Relaxed structures: Sr2LaTaO6

In Sr2LaTaO6, every Sr atom was replaced by Mg or Sn. Each began in the structure of Sr2LaTaO6, and the atoms and the lattice relaxed within its symmetry.

Sr2LaTaO6 (R-3), relaxed in AM05 (Quantum ESPRESSO):
{"group": "R-3", "cell": {"a": 6.052, "c": 14.342}, "sites": [["La", "3a", 0, 0, 0], ["O", "18f", 0.0424, 0.4281, 0.2485], ["Sr", "6c", 0, 0, 0.2655], ["Ta", "3b", 0, 0, 0.5]]}

Mg2LaTaO6 (R-3), relaxed in HSE06 (VASP):
{"group": "R-3", "cell": {"a": 5.565, "c": 14.305}, "sites": [["La", "3a", 0, 0, 0], ["Mg", "6c", 0, 0, 0.2967], ["O", "18f", 0.0252, 0.7304, 0.4144], ["Ta", "3b", 0, 0, 0.5]]}

Sn2LaTaO6 (R-3), unstable to distortion according to a learned potential, relaxed in HSE06 (VASP):
{"group": "R-3", "cell": {"a": 6.322, "c": 13.361}, "sites": [["La", "3a", 0, 0, 0], ["O", "18f", 0.0551, 0.266, 0.5953], ["Sn", "6c", 0, 0, 0.2812], ["Ta", "3b", 0, 0, 0.5]]}

Sn2LaTaO6 (R-3), unstable to distortion according to a learned potential, relaxed in PBEsol (GPAW):
{"group": "R-3", "cell": {"a": 6.257, "c": 13.291}, "sites": [["La", "3a", 0, 0, 0], ["O", "18f", 0.0452, 0.2677, 0.5949], ["Sn", "6c", 0, 0, 0.2774], ["Ta", "3b", 0, 0, 0.5]]}

Sn2LaTaO6 (R-3), unstable to distortion according to a learned potential, relaxed in AM05 (Quantum ESPRESSO):
{"group": "R-3", "cell": {"a": 6.276, "c": 13.428}, "sites": [["La", "3a", 0, 0, 0], ["O", "18f", 0.0497, 0.2689, 0.5939], ["Sn", "6c", 0, 0, 0.2796], ["Ta", "3b", 0, 0, 0.5]]}
